Relaxed structures: Ir3Si

The amount of Rh in Ir3Si was varied, by putting it in place of one Ir atom (13-fold site) in cells of 32 and 8 atoms. In each cell the atoms and the lattice relaxed.

Rh substituting for Ir (13-fold site) in Ir3Si (I4/mcm), 4.17% Rh, relaxed in r2SCAN:
{"group": "Imm2", "cell": {"a": 7.41, "b": 15.955, "c": 7.413}, "sites": [["Ir", "2a", 0, 0, 0.1837], ["Ir", "2a", 0, 0, 0.8165], ["Ir", "2b", 0, 0.5, 0.8184], ["Ir", "4c", 0.1836, 0, 0.5001], ["Ir", "4c", 0.185, 0.5, 0.5008], ["Ir", "4d", 0, 0.25, 0.3151], ["Ir", "4d", 0, 0.2502, 0.6832], ["Ir", "8e", 0.184, 0.2502, 0.9992], ["Ir", "8e", 0.2496, 0.375, 0.2492], ["Ir", "8e", 0.2498, 0.125, 0.2499], ["Rh", "2b", 0, 0.5, 0.1863], ["Si", "4d", 0, 0.1251, 0.4996], ["Si", "4d", 0, 0.1252, 0.0009], ["Si", "4d", 0, 0.3756, 0.4984], ["Si", "4d", 0, 0.3757, 0.0027]]}

Rh substituting for Ir (13-fold site) in Ir3Si (I4/mcm), 4.17% Rh, relaxed in PBEsol:
{"group": "Imm2", "cell": {"a": 7.378, "b": 15.945, "c": 7.38}, "sites": [["Ir", "2a", 0, 0, 0.1831], ["Ir", "2b", 0, 0.5, 0.1848], ["Ir", "2b", 0, 0.5, 0.8151], ["Ir", "4c", 0.185, 0.5, 0.5], ["Ir", "4c", 0.186, 0, 0.4995], ["Ir", "4d", 0, 0.2498, 0.3154], ["Ir", "4d", 0, 0.2501, 0.686], ["Ir", "8e", 0.1852, 0.2498, 0.0007], ["Ir", "8e", 0.2497, 0.1249, 0.7506], ["Ir", "8e", 0.25, 0.375, 0.7501], ["Rh", "2a", 0, 0, 0.8128], ["Si", "4d", 0, 0.1243, 0.9972], ["Si", "4d", 0, 0.1245, 0.5015], ["Si", "4d", 0, 0.3747, 0.9992], ["Si", "4d", 0, 0.3749, 0.5003]]}

Rh substituting for Ir (13-fold site) in Ir3Si (I4/mcm), 4.17% Rh, relaxed in HSE06:
{"group": "Imm2", "cell": {"a": 7.37, "b": 15.904, "c": 7.373}, "sites": [["Ir", "2a", 0, 0, 0.1828], ["Ir", "2a", 0, 0, 0.8165], ["Ir", "2b", 0, 0.5, 0.8184], ["Ir", "4c", 0.183, 0, 0.5], ["Ir", "4c", 0.1853, 0.5, 0.5006], ["Ir", "4d", 0, 0.25, 0.3154], ["Ir", "4d", 0, 0.2501, 0.6834], ["Ir", "8e", 0.1837, 0.2503, 0.9994], ["Ir", "8e", 0.2493, 0.3751, 0.2492], ["Ir", "8e", 0.2499, 0.1249, 0.2499], ["Rh", "2b", 0, 0.5, 0.1862], ["Si", "4d", 0, 0.1252, 0.4997], ["Si", "4d", 0, 0.1254, 0.0006], ["Si", "4d", 0, 0.3756, 0.4988], ["Si", "4d", 0, 0.3759, 0.0025]]}

Rh substituting for Ir (13-fold site) in Ir3Si (I4/mcm), 16.7% Rh, relaxed in r2SCAN:
8
Lattice="-0.0029 -5.2296 0 -5.2296 -0.0029 0 2.6134 -2.6134 -3.9895" pbc="T T T"
Si -2.61 -5.224 -1.993
Ir -0.011 -5.237 -1.995
Ir -2.624 -2.624 -1.995
Si 0.006 -2.608 -1.997
Ir -3.585 -4.27 0
Ir -0.958 -3.571 0
Rh -4.267 -1.654 0
Ir -1.654 -0.969 0

Rh substituting for Ir (13-fold site) in Ir3Si (I4/mcm), 16.7% Rh, relaxed in PBEsol:
8
Lattice="-0.0011 -5.2066 0 -5.2066 -0.0011 0 2.6027 -2.6027 -3.9854" pbc="T T T"
Si -2.596 -5.199 -1.992
Ir -0.008 -5.214 -1.993
Ir -2.611 -2.611 -1.993
Si 0.008 -2.595 -1.993
Ir -3.575 -4.246 0
Ir -0.96 -3.562 0
Rh -4.242 -1.639 0
Ir -1.642 -0.971 0

Rh substituting for Ir (13-fold site) in Ir3Si (I4/mcm), 16.7% Rh, relaxed in HSE06:
8
Lattice="-0.0043 -5.2016 0 -5.2016 -0.0043 0 2.5986 -2.5986 -3.9761" pbc="T T T"
Si -2.598 -5.197 -1.986
Ir -0.013 -5.21 -1.988
Ir -2.611 -2.611 -1.988
Si 0.005 -2.594 -1.99
Ir -3.565 -4.249 0
Ir -0.952 -3.55 0
Rh -4.247 -1.648 0
Ir -1.646 -0.962 0

Rh substituting for Ir (13-fold site) in Ir3Si (I4/mcm), 16.7% Rh, relaxed in HISS:
8
Lattice="-0.0056 -5.1828 0 -5.1828 -0.0056 0 2.5886 -2.5886 -3.9547" pbc="T T T"
Si -2.593 -5.181 -1.976
Ir -0.013 -5.19 -1.977
Ir -2.602 -2.602 -1.977
Si 0.002 -2.587 -1.979
Ir -3.549 -4.233 0
Ir -0.948 -3.537 0
Rh -4.234 -1.646 0
Ir -1.639 -0.955 0
